Crystal record: Mg4PTe2Br (Pmm2)

Mg4PTe2Br was derived from Cd4PTe2Br (Pmm2; itself made from Cd2SeTe by substitution) by replacing Cd by Mg.

Structure relaxed by PBE in the program Quantum ESPRESSO. Relaxed separately: the machine-learned potential PET-MAD-S 1.6.

Computing times, on virtual CPUs of a shared server
Method | k-points | One run
PBE (Quantum ESPRESSO) | 9×4×6 | 3.1 min on 8 CPUs
PET-MAD-S 1.6 | n/a | under 1 s on 1 CPU
One run is the wall time to compute the 8-atom cell from scratch, at fixed geometry with those k-points, plus any analysis of its bands, orbitals and charges, which differs between methods.

Spin-orbit coupling is left out of the properties listed below, though the crystal holds Te. The formation energy's elemental references include the Br2 molecule and orthorhombic P.

data_Mg4PTe2Br
_symmetry_space_group_name_H-M 'Pmm2'
_symmetry_Int_Tables_number 25
_cell_length_a 4.473
_cell_length_b 9.094
_cell_length_c 6.189
_cell_angle_alpha 90
_cell_angle_beta 90
_cell_angle_gamma 90
loop_
_atom_site_label
_atom_site_fract_x
_atom_site_fract_y
_atom_site_fract_z
P1 0.5 0 0.0186
Br1 0.5 0.5 0.0066
Mg1 0 0 0.1982
Mg2 0.5 0.2023 0.7592
Mg3 0 0.5 0.262
Te1 0 0.2474 0.4982

Method | Band gap (eV) | Formation energy (eV/atom) | Volume per atom (Å³) | Bulk modulus (GPa)
PBE | 1.32 | −0.832 | 31.47 | n/a
PET-MAD-S 1.6 | n/a | −1.022 | 30.78 | 30

In PBE the gap is nearly direct; the valence edge is mainly P p and Te p.

At 0 K, PET-MAD-S 1.6 finds no imaginary vibration in a supercell of 64 atoms.